Relaxed structures: GdP

The outermost plane of Gd on both faces of a (001) film of GdP was replaced by Y, Zr or La. The film has 6 atoms in its cell. They relaxed, at the in-plane lattice that an earlier step gave it.

A (001) film of GdP, about 8 Å thick, spin-polarized, relaxed in PBEsol (VASP):
6
Lattice="3.998 0 0 0 3.998 0 0 0 18.6538" pbc="T T F"
P 0 0 6.483
Gd 1.999 1.999 6.572
Gd 0 0 9.327
P 1.999 1.999 9.327
Gd 1.999 1.999 12.082
P 0 0 12.171

A (001) film of GdP, about 8 Å thick, with Y for the outermost Gd, spin-polarized, relaxed in PBEsol (VASP):
6
Lattice="3.998 0 0 0 3.998 0 0 0 18.6884" pbc="T T F"
P 0 0 6.499
Y 1.999 1.999 6.617
Gd 0 0 9.344
P 1.999 1.999 9.344
Y 1.999 1.999 12.071
P 0 0 12.189

A (001) film of GdP, about 8 Å thick, with Zr for the outermost Gd, spin-polarized, relaxed in PBEsol (VASP):
6
Lattice="3.998 0 0 0 3.998 0 0 0 18.6884" pbc="T T F"
P 0 0 6.54
Zr 1.999 1.999 6.863
Gd 0 0 9.344
P 1.999 1.999 9.344
Zr 1.999 1.999 11.826
P 0 0 12.148

A (001) film of GdP, about 8 Å thick, with La for the outermost Gd, spin-polarized, relaxed in PBEsol (VASP):
6
Lattice="3.998 0 0 0 3.998 0 0 0 18.6884" pbc="T T F"
La 1.999 1.999 6.449
P 0 0 6.513
Gd 0 0 9.344
P 1.999 1.999 9.344
P 0 0 12.176
La 1.999 1.999 12.24
